Computed properties of Pt2GaAl2 (P3m1)

This crystal was built from Ni2GaAl2 (P3m1; itself made from Al3Ni2 by substitution) by replacing Ni by Pt.

VASP relaxed the cell in PBEsol, with PBE PAW potentials (Al, Ga_d, Pt), a 500 eV cutoff, Gaussian smearing of 0.1 eV. A copy was also relaxed with the machine-learned potential PET-OMat-S.

Computing times, on virtual CPUs of a shared server
Method | k-points | One run
PBEsol (VASP) | 10×10×7 | 1.6 min on 1 CPU
r2SCAN (VASP) | 10×10×7 | 9.5 min on 2 CPUs
PET-OMat-S | n/a | under 1 s on 1 CPU
One run is the wall time to compute the 5-atom cell from scratch, at fixed geometry with those k-points, plus any analysis of its bands, orbitals and charges, which differs between methods.

The density of states is a broadened average over interpolated bands, and can be 20% or more from the value at the Fermi level itself.

The crystal is trigonal (P3m1). Its primitive cell in extended XYZ format, in Å:
5
Lattice="2.105 0 3.6459 2.105 0 -3.6459 0 5.192 0" pbc="T T T"
Al 0 5.188 0
Al 2.105 1.843 1.215
Pt 2.105 0.847 -1.215
Pt 2.105 4.355 1.215
Ga 2.105 3.344 -1.215

Property | Method and value
Formation energy (eV/atom) | PBEsol gives −0.875, PET-OMat-S gives −0.861
Volume per atom (Å³) | PBEsol gives 15.94, PET-OMat-S gives 16.46
Bulk modulus (GPa) | PET-OMat-S gives 145
Density of states at E_F (states/eV per atom) | PBEsol gives 0.18

It has no band gap in PBEsol, and the states at the Fermi level are mainly Pt d and Pt p.

At 0 K, PET-OMat-S finds no imaginary vibration in a supercell of 40 atoms.